Relaxed structures: Sc2Si2O7

Films of Sc2Si2O7 with (110) faces were cut to different thicknesses. Each has the bulk's composition, and bare surfaces. The in-plane lattice was held at the bulk's, and all atoms relaxed.

Sc2Si2O7 (C2/m), relaxed in LDA (VASP):
{"group": "C2/m", "cell": {"a": 6.429, "b": 8.417, "c": 4.674, "beta": 102.49}, "sites": [["O", "2c", 0, 0, 0.5], ["O", "4i", 0.1015, 0.5, 0.2778], ["O", "8j", 0.2375, 0.1597, 0.2124], ["Sc", "4g", 0, 0.3089, 0], ["Si", "4i", 0.2275, 0, 0.4083]]}

The (110) surface of Sc2Si2O7 (C2/m), 5.0 Å film, relaxed in LDA (VASP):
11
Lattice="4.6736 0 0 -0.6952 5.2499 0 0 0 17.0102" pbc="T T F"
O 1.446 1.031 6.517
O 3.24 3.255 6.501
Sc -0.096 4.58 7.091
Si 2.252 2.22 7.27
O 1.16 3.276 7.988
O 3.032 1.497 8.505
O -0.465 4.968 9.022
Si 3.812 0.774 9.74
Sc 0.791 3.664 9.919
O -0.055 1.963 10.493
O 2.128 4.989 10.509

The (110) surface of Sc2Si2O7 (C2/m), 10.1 Å film, relaxed in LDA (VASP):
22
Lattice="4.6736 0 0 -0.6952 5.2499 0 0 0 22.0422" pbc="T T F"
O 3.164 3.321 6.428
O 1.503 1 6.675
Sc -0.088 4.524 7.101
Si 2.269 2.285 7.302
O 1.149 3.263 8.068
O 3.253 1.741 8.492
O 3.958 4.798 8.964
Si 3.753 0.734 9.645
Sc 0.67 3.562 10.067
O 2.479 0.067 10.407
O 0.003 1.669 10.616
O 2.082 2.822 11.427
O -0.394 4.424 11.636
Sc 1.415 0.929 11.976
Si 3.006 3.758 12.397
O 2.105 4.944 13.078
O 3.506 2.75 13.55
O 0.936 1.229 13.975
Si -0.183 2.207 14.741
Sc 1.478 5.217 14.941
O 0.582 3.492 15.367
O 3.595 1.17 15.615

The (110) surface of Sc2Si2O7 (C2/m), 15.1 Å film, relaxed in LDA (VASP):
33
Lattice="4.6736 0 0 -0.6952 5.2499 0 0 0 27.0742" pbc="T T F"
O 3.161 3.324 6.428
O 1.498 1.013 6.665
Sc -0.089 4.535 7.086
Si 2.261 2.293 7.302
O 1.143 3.276 8.064
O 3.224 1.75 8.508
O 3.962 4.823 8.942
Si 3.759 0.745 9.65
Sc 0.672 3.584 10.061
O 2.491 0.072 10.425
O 0.006 1.706 10.6
O 2.054 2.836 11.522
O -0.457 4.499 11.539
Sc 1.389 0.926 11.986
Si 2.991 3.853 12.392
O 2.055 4.97 13.129
O 3.727 2.994 13.537
O 0.726 1.018 13.945
Si -0.211 2.136 14.682
Sc 1.391 5.062 15.088
O 3.238 1.49 15.535
O 0.726 3.152 15.553
O 2.775 4.282 16.474
O 0.985 0.666 16.649
Sc 2.109 2.404 17.013
Si 3.695 5.243 17.424
O 3.492 1.166 18.133
O -0.443 4.239 18.566
O 1.638 2.712 19.01
Si 0.52 3.695 19.772
Sc 2.869 1.454 19.988
O 1.283 4.975 20.41
O 4.293 2.664 20.646
